Relaxed structures: Sc2AuIn

In Sc2AuIn, every Au atom was replaced by Cu or Ru. Each began in the structure of Sc2AuIn, and the atoms and the lattice relaxed within its symmetry.

Sc2AuIn (P4/mmm), relaxed in PBEsol (our DFT code):
{"group": "P4/mmm", "cell": {"a": 3.332, "c": 7.316}, "sites": [["Au", "1c", 0.5, 0.5, 0], ["In", "1d", 0.5, 0.5, 0.5], ["Sc", "2g", 0, 0, 0.231]]}

Sc2AuIn (P4/mmm), relaxed in SG4 (VASP):
{"group": "P4/mmm", "cell": {"a": 3.337, "c": 7.324}, "sites": [["Au", "1c", 0.5, 0.5, 0], ["In", "1d", 0.5, 0.5, 0.5], ["Sc", "2g", 0, 0, 0.2308]]}

Sc2AuIn (P4/mmm), relaxed in r2SCAN+SOC (our DFT code):
{"group": "P4/mmm", "cell": {"a": 3.362, "c": 7.373}, "sites": [["Au", "1c", 0.5, 0.5, 0], ["In", "1d", 0.5, 0.5, 0.5], ["Sc", "2g", 0, 0, 0.2293]]}

Sc2AuIn (P4/mmm), relaxed in HSE06 (our DFT code):
{"group": "P4/mmm", "cell": {"a": 3.41, "c": 7.236}, "sites": [["Au", "1c", 0.5, 0.5, 0], ["In", "1d", 0.5, 0.5, 0.5], ["Sc", "2g", 0, 0, 0.2304]]}

Sc2AuIn (P4/mmm), relaxed in BLYP (SIESTA):
{"group": "P4/mmm", "cell": {"a": 3.428, "c": 7.5}, "sites": [["Au", "1c", 0.5, 0.5, 0], ["In", "1d", 0.5, 0.5, 0.5], ["Sc", "2g", 0, 0, 0.2292]]}

Sc2CuIn (P4/mmm), relaxed in PBEsol (our DFT code):
{"group": "P4/mmm", "cell": {"a": 3.29, "c": 7.065}, "sites": [["Cu", "1c", 0.5, 0.5, 0], ["In", "1d", 0.5, 0.5, 0.5], ["Sc", "2g", 0, 0, 0.218]]}

Sc2CuIn (P4/mmm), relaxed in SG4 (VASP):
{"group": "P4/mmm", "cell": {"a": 3.301, "c": 7.072}, "sites": [["Cu", "1c", 0.5, 0.5, 0], ["In", "1d", 0.5, 0.5, 0.5], ["Sc", "2g", 0, 0, 0.2186]]}

Sc2CuIn (P4/mmm), relaxed in r2SCAN+SOC (our DFT code):
{"group": "P4/mmm", "cell": {"a": 3.327, "c": 7.102}, "sites": [["Cu", "1c", 0.5, 0.5, 0], ["In", "1d", 0.5, 0.5, 0.5], ["Sc", "2g", 0, 0, 0.2177]]}

Sc2CuIn (P4/mmm), relaxed in HSE06 (our DFT code):
{"group": "P4/mmm", "cell": {"a": 3.353, "c": 7.088}, "sites": [["Cu", "1c", 0.5, 0.5, 0], ["In", "1d", 0.5, 0.5, 0.5], ["Sc", "2g", 0, 0, 0.219]]}

Sc2CuIn (P4/mmm), relaxed in BLYP (SIESTA):
{"group": "P4/mmm", "cell": {"a": 3.356, "c": 7.306}, "sites": [["Cu", "1c", 0.5, 0.5, 0], ["In", "1d", 0.5, 0.5, 0.5], ["Sc", "2g", 0, 0, 0.2154]]}

Sc2RuIn (P4/mmm), relaxed in r2SCAN (our DFT code):
{"group": "P4/mmm", "cell": {"a": 3.28, "c": 7.201}, "sites": [["In", "1d", 0.5, 0.5, 0.5], ["Ru", "1c", 0.5, 0.5, 0], ["Sc", "2g", 0, 0, 0.2109]]}

Sc2RuIn (P4/mmm), relaxed in PBEsol (our DFT code):
{"group": "P4/mmm", "cell": {"a": 3.244, "c": 7.162}, "sites": [["In", "1d", 0.5, 0.5, 0.5], ["Ru", "1c", 0.5, 0.5, 0], ["Sc", "2g", 0, 0, 0.2111]]}

Sc2RuIn (P4/mmm), relaxed in SG4 (VASP):
{"group": "P4/mmm", "cell": {"a": 3.252, "c": 7.158}, "sites": [["In", "1d", 0.5, 0.5, 0.5], ["Ru", "1c", 0.5, 0.5, 0], ["Sc", "2g", 0, 0, 0.2116]]}

Sc2RuIn (P4/mmm), relaxed in r2SCAN+SOC (our DFT code):
{"group": "P4/mmm", "cell": {"a": 3.279, "c": 7.205}, "sites": [["In", "1d", 0.5, 0.5, 0.5], ["Ru", "1c", 0.5, 0.5, 0], ["Sc", "2g", 0, 0, 0.2108]]}

Sc2RuIn (P4/mmm), relaxed in HSE06 (our DFT code):
{"group": "P4/mmm", "cell": {"a": 3.317, "c": 6.981}, "sites": [["In", "1d", 0.5, 0.5, 0.5], ["Ru", "1c", 0.5, 0.5, 0], ["Sc", "2g", 0, 0, 0.214]]}

Sc2RuIn (P4/mmm), relaxed in BLYP (SIESTA):
{"group": "P4/mmm", "cell": {"a": 3.318, "c": 7.476}, "sites": [["In", "1d", 0.5, 0.5, 0.5], ["Ru", "1c", 0.5, 0.5, 0], ["Sc", "2g", 0, 0, 0.2067]]}

Sc2CuIn (P4/mmm), held on the lattice of Sc2AuIn, relaxed in r2SCAN (our DFT code):
{"group": "P4/mmm", "cell": {"a": 3.37, "c": 7.365}, "sites": [["Cu", "1c", 0.5, 0.5, 0], ["In", "1d", 0.5, 0.5, 0.5], ["Sc", "2g", 0, 0, 0.2153]]}

Sc2CuIn (P4/mmm), held on the lattice of Sc2AuIn, relaxed in PBEsol (our DFT code):
{"group": "P4/mmm", "cell": {"a": 3.332, "c": 7.316}, "sites": [["Cu", "1c", 0.5, 0.5, 0], ["In", "1d", 0.5, 0.5, 0.5], ["Sc", "2g", 0, 0, 0.216]]}

Sc2CuIn (P4/mmm), held on the lattice of Sc2AuIn, relaxed in SG4 (VASP):
{"group": "P4/mmm", "cell": {"a": 3.337, "c": 7.323}, "sites": [["Cu", "1c", 0.5, 0.5, 0], ["In", "1d", 0.5, 0.5, 0.5], ["Sc", "2g", 0, 0, 0.2168]]}

Sc2CuIn (P4/mmm), held on the lattice of Sc2AuIn, relaxed in r2SCAN+SOC (our DFT code):
{"group": "P4/mmm", "cell": {"a": 3.362, "c": 7.375}, "sites": [["Cu", "1c", 0.5, 0.5, 0], ["In", "1d", 0.5, 0.5, 0.5], ["Sc", "2g", 0, 0, 0.2152]]}

Sc2CuIn (P4/mmm), held on the lattice of Sc2AuIn, relaxed in HSE06 (our DFT code):
{"group": "P4/mmm", "cell": {"a": 3.409, "c": 7.24}, "sites": [["Cu", "1c", 0.5, 0.5, 0], ["In", "1d", 0.5, 0.5, 0.5], ["Sc", "2g", 0, 0, 0.2183]]}

Sc2CuIn (P4/mmm), held on the lattice of Sc2AuIn, relaxed in BLYP (SIESTA):
{"group": "P4/mmm", "cell": {"a": 3.428, "c": 7.5}, "sites": [["Cu", "1c", 0.5, 0.5, 0], ["In", "1d", 0.5, 0.5, 0.5], ["Sc", "2g", 0, 0, 0.2132]]}
